Relaxed structures: Cu2HgSnSe4

A uniaxial stress strained Cu2HgSnSe4 along [110]. Positive strain is tensile. The atoms and the rest of the lattice relaxed, so that the only stress is the imposed one.

Cu2HgSnSe4 (I-42m), +0.5% uniaxial strain along [110], relaxed in r2SCAN (our DFT code):
{"group": "Fmm2", "cell": {"a": 8.294, "b": 8.334, "c": 11.444}, "sites": [["Cu", "8b", 0.25, 0.25, 0.2497], ["Hg", "4a", 0, 0, 0.9997], ["Se", "8c", 0, 0.2424, 0.3584], ["Se", "8d", 0.2425, 0, 0.6421], ["Sn", "4a", 0, 0, 0.4999]]}

Cu2HgSnSe4 (I-42m), +0.5% uniaxial strain along [110], relaxed in PBEsol (our DFT code):
{"group": "Fmm2", "cell": {"a": 8.225, "b": 8.265, "c": 11.379}, "sites": [["Cu", "8b", 0.25, 0.25, 0.2497], ["Hg", "4a", 0, 0, 0.9997], ["Se", "8c", 0, 0.2448, 0.3567], ["Se", "8d", 0.2449, 0, 0.6439], ["Sn", "4a", 0, 0, 0.4999]]}

Cu2HgSnSe4 (I-42m), +0.5% uniaxial strain along [110], relaxed in HISS (our DFT code):
{"group": "Fmm2", "cell": {"a": 8.269, "b": 8.307, "c": 11.445}, "sites": [["Cu", "8b", 0.25, 0.25, 0.2497], ["Hg", "4a", 0, 0, 0.9997], ["Se", "8c", 0, 0.2408, 0.3635], ["Se", "8d", 0.241, 0, 0.637], ["Sn", "4a", 0, 0, 0.5]]}

Cu2HgSnSe4 (I-42m), +1% uniaxial strain along [110], relaxed in r2SCAN (our DFT code):
{"group": "Fmm2", "cell": {"a": 8.295, "b": 8.376, "c": 11.404}, "sites": [["Cu", "8b", 0.25, 0.25, 0.2494], ["Hg", "4a", 0, 0, 0.9993], ["Se", "8c", 0, 0.2423, 0.3586], ["Se", "8d", 0.2425, 0, 0.6425], ["Sn", "4a", 0, 0, 0.4998]]}

Cu2HgSnSe4 (I-42m), +1% uniaxial strain along [110], relaxed in PBEsol (our DFT code):
{"group": "Fmm2", "cell": {"a": 8.226, "b": 8.306, "c": 11.339}, "sites": [["Cu", "8b", 0.25, 0.25, 0.2493], ["Hg", "4a", 0, 0, 0.9993], ["Se", "8c", 0, 0.2447, 0.3568], ["Se", "8d", 0.2449, 0, 0.6442], ["Sn", "4a", 0, 0, 0.4998]]}

Cu2HgSnSe4 (I-42m), +1% uniaxial strain along [110], relaxed in HISS (our DFT code):
{"group": "Fmm2", "cell": {"a": 8.27, "b": 8.348, "c": 11.409}, "sites": [["Cu", "8b", 0.25, 0.25, 0.2493], ["Hg", "4a", 0, 0, 0.9994], ["Se", "8c", 0, 0.2406, 0.3637], ["Se", "8d", 0.241, 0, 0.6374], ["Sn", "4a", 0, 0, 0.4999]]}

Cu2HgSnSe4 (I-42m), +1.5% uniaxial strain along [110], relaxed in r2SCAN (our DFT code):
{"group": "Fmm2", "cell": {"a": 8.297, "b": 8.417, "c": 11.364}, "sites": [["Cu", "8b", 0.25, 0.25, 0.2491], ["Hg", "4a", 0, 0, 0.999], ["Se", "8c", 0, 0.2421, 0.3587], ["Se", "8d", 0.2425, 0, 0.6428], ["Sn", "4a", 0, 0, 0.4998]]}

Cu2HgSnSe4 (I-42m), +1.5% uniaxial strain along [110], relaxed in PBEsol (our DFT code):
{"group": "Fmm2", "cell": {"a": 8.226, "b": 8.347, "c": 11.298}, "sites": [["Cu", "8b", 0.25, 0.25, 0.249], ["Hg", "4a", 0, 0, 0.999], ["Se", "8c", 0, 0.2446, 0.357], ["Se", "8d", 0.2448, 0, 0.6446], ["Sn", "4a", 0, 0, 0.4997]]}

Cu2HgSnSe4 (I-42m), +1.5% uniaxial strain along [110], relaxed in N12 (VASP):
{"group": "Fmm2", "cell": {"a": 8.283, "b": 8.404, "c": 11.33}, "sites": [["Cu", "8b", 0.25, 0.25, 0.2492], ["Hg", "4a", 0, 0, 0.9991], ["Se", "8c", 0, 0.2416, 0.3589], ["Se", "8d", 0.2419, 0, 0.6425], ["Sn", "4a", 0, 0, 0.4996]]}

Cu2HgSnSe4 (I-42m), +1.5% uniaxial strain along [110], relaxed in HISS (our DFT code):
{"group": "Fmm2", "cell": {"a": 8.271, "b": 8.39, "c": 11.373}, "sites": [["Cu", "8b", 0.25, 0.25, 0.249], ["Hg", "4a", 0, 0, 0.9992], ["Se", "8c", 0, 0.2404, 0.3638], ["Se", "8d", 0.241, 0, 0.6377], ["Sn", "4a", 0, 0, 0.4998]]}

Cu2HgSnSe4 (I-42m), +1.5% uniaxial strain along [110], relaxed in LDA (CP2K):
{"group": "Fmm2", "cell": {"a": 8.155, "b": 8.28, "c": 11.231}, "sites": [["Cu", "8b", 0.25, 0.25, 0.2489], ["Hg", "4a", 0, 0, 0.9989], ["Se", "8c", 0, 0.2437, 0.3579], ["Se", "8d", 0.244, 0, 0.6438], ["Sn", "4a", 0, 0, 0.4998]]}

Cu2HgSnSe4 (I-42m), +1.5% uniaxial strain along [110], other dimensions held, relaxed in r2SCAN (our DFT code):
{"group": "Fmm2", "cell": {"a": 8.293, "b": 8.417, "c": 11.485}, "sites": [["Cu", "8b", 0.25, 0.25, 0.2491], ["Hg", "4a", 0, 0, 0.999], ["Se", "8c", 0, 0.242, 0.3591], ["Se", "8d", 0.2424, 0, 0.6425], ["Sn", "4a", 0, 0, 0.4998]]}

Cu2HgSnSe4 (I-42m), +1.5% uniaxial strain along [110], other dimensions held, relaxed in PBEsol (our DFT code):
{"group": "Fmm2", "cell": {"a": 8.224, "b": 8.347, "c": 11.419}, "sites": [["Cu", "8b", 0.25, 0.25, 0.2491], ["Hg", "4a", 0, 0, 0.999], ["Se", "8c", 0, 0.2445, 0.3573], ["Se", "8d", 0.2448, 0, 0.6443], ["Sn", "4a", 0, 0, 0.4997]]}

Cu2HgSnSe4 (I-42m), +1.5% uniaxial strain along [110], other dimensions held, relaxed in HISS (our DFT code):
{"group": "Fmm2", "cell": {"a": 8.266, "b": 8.39, "c": 11.483}, "sites": [["Cu", "8b", 0.25, 0.25, 0.249], ["Hg", "4a", 0, 0, 0.9991], ["Se", "8c", 0, 0.2403, 0.3644], ["Se", "8d", 0.241, 0, 0.6372], ["Sn", "4a", 0, 0, 0.4998]]}
